Relaxed structures: Ba2CaCl6

In Ba2CaCl6, every Ba atom was replaced by Sr or Pb. Each began in the structure of Ba2CaCl6, and the atoms and the lattice relaxed within its symmetry.

Sr2CaCl6 (I4/mmm), held on the lattice of Ba2CaCl6, relaxed in PBE:
{"group": "I4/mmm", "cell": {"a": 5.259, "c": 20.037}, "sites": [["Ca", "2b", 0, 0, 0.5], ["Cl", "4c", 0, 0.5, 0], ["Cl", "4d", 0, 0.5, 0.25], ["Cl", "4e", 0, 0, 0.3624], ["Sr", "4e", 0, 0, 0.1771]]}
